Relaxed structures: Ni2B

Biaxial strain was applied to Ni2B in the (110) plane. Positive strain is tensile. The atoms and the rest of the lattice relaxed, so that the only stress is the imposed one.

Ni2B (I4/mcm), -1% biaxial strain in the (110) plane, relaxed in PBE (VASP):
{"group": "Fmmm", "cell": {"a": 4.222, "b": 6.965, "c": 7.092}, "sites": [["B", "8f", 0.25, 0.25, 0.25], ["Ni", "8h", 0, 0.1693, 0.5], ["Ni", "8i", 0, 0, 0.1684]]}

Ni2B (I4/mcm), +1% biaxial strain in the (110) plane, relaxed in PBE (VASP):
{"group": "Fmmm", "cell": {"a": 4.307, "b": 6.982, "c": 7.106}, "sites": [["B", "8f", 0.25, 0.25, 0.25], ["Ni", "8h", 0, 0.1708, 0], ["Ni", "8i", 0, 0, 0.33]]}

Ni2B (I4/mcm), +2% biaxial strain in the (110) plane, relaxed in PBE (VASP):
{"group": "Fmmm", "cell": {"a": 4.35, "b": 6.932, "c": 7.176}, "sites": [["B", "8f", 0.25, 0.25, 0.25], ["Ni", "8h", 0, 0.1721, 0.5], ["Ni", "8i", 0, 0, 0.1705]]}

Ni2B (I4/mcm), +2% biaxial strain in the (110) plane, other dimensions held, relaxed in PBE (VASP):
{"group": "Fmmm", "cell": {"a": 4.35, "b": 7.035, "c": 7.176}, "sites": [["B", "8f", 0.25, 0.25, 0.25], ["Ni", "8h", 0, 0.1717, 0.5], ["Ni", "8i", 0, 0, 0.1708]]}
